Computed properties of NbVB4 (Immm)

NbVB4 was modelled from NbB2 (P6/mmm) by replacing 50% of the Nb by V in an ordered pattern.

How was it computed?
We optimised the atoms and lattice with plane-wave PBEsol in GPAW, keeping the symmetry. For comparison we relaxed it with the machine-learned potential PET-MAD-S 1.6.

Computing times, on virtual CPUs of a shared server
Method | k-points | One run
PBEsol (GPAW) | 14×14×14 | 1.7 min on 6 CPUs
r2SCAN (VASP) | 14×14×14 | not given
PET-MAD-S 1.6 | n/a | under 1 s on 1 CPU
One run is the wall time to compute the 6-atom cell from scratch, at fixed geometry with those k-points, plus any analysis of its bands, orbitals and charges, which differs between methods.

The plasma energy is the unscreened one, from the bands' slopes on the Fermi surface, which was sampled on a fine grid of its own, and not on the k-mesh. It is not the plasmon's energy, which is shifted by transitions between bands. Among metals that have been measured, Drude fits to optical data mostly come within 10% of such values for simple and noble metals. They are up to about 40% lower for transition metals and their compounds, and lower still for strongly correlated ones. The mean over directions is a root mean square. The product ρλ of resistivity and mean free path follows from the Fermi surface alone, which was sampled on a fine grid of its own, and not on the k-mesh. It assumes one mean free path λ for all electrons, and gives neither ρ nor λ by itself. The smaller it is, the less resistivity a thin film's or wire's surfaces add. As a guide to real films it is rough: among metals that have been measured, fits to resistivity against thickness match it for some, and are larger for most, at times tenfold. The mean over directions is a harmonic one.

Where are the atoms?
The crystal is orthorhombic (Immm). Its primitive cell in extended XYZ format, in Å:
6
Lattice="-1.5222 -2.6365 0 3.0435 0.0005 3.1654 -3.0435 -0.0005 3.1654" pbc="T T T"
B -1.52 -0.88 1.564
B -1.52 -0.88 4.767
B -0.002 -1.757 1.564
B -0.002 -1.757 4.767
V 0 0 0
Nb 0 0 3.165

What does the calculation predict?
Method | Formation energy (eV/atom) | Volume per atom (Å³) | Drude plasma energy (mean over directions), in eV | Resistivity times mean free path, ρλ (mean over directions), in 10⁻¹⁶ Ω m²
PBEsol | −0.759 | 8.47 | 6.20 | 7.06
PET-MAD-S 1.6 | −0.755 | 8.57 | n/a | n/a

It has no band gap in PBEsol, and the states at the Fermi level are mainly V d.

What has been measured?
The measured lattice constant a is 3.03 Å (Holleck, 1967; on samples of about this composition whose sites are disordered), while PBEsol gives 3.044 Å for the parent's cell size. The measured lattice constant c is 3.2 Å (Holleck, 1967; on samples of about this composition whose sites are disordered), while PBEsol gives 3.165 Å for the parent's cell size.

What is known of its stability?
At 0 K, PET-MAD-S 1.6 finds no imaginary vibration in a supercell of 48 atoms. Its PBEsol energy of mixing from NbB2 and VB2 in the P6/mmm structure is +30 meV/atom.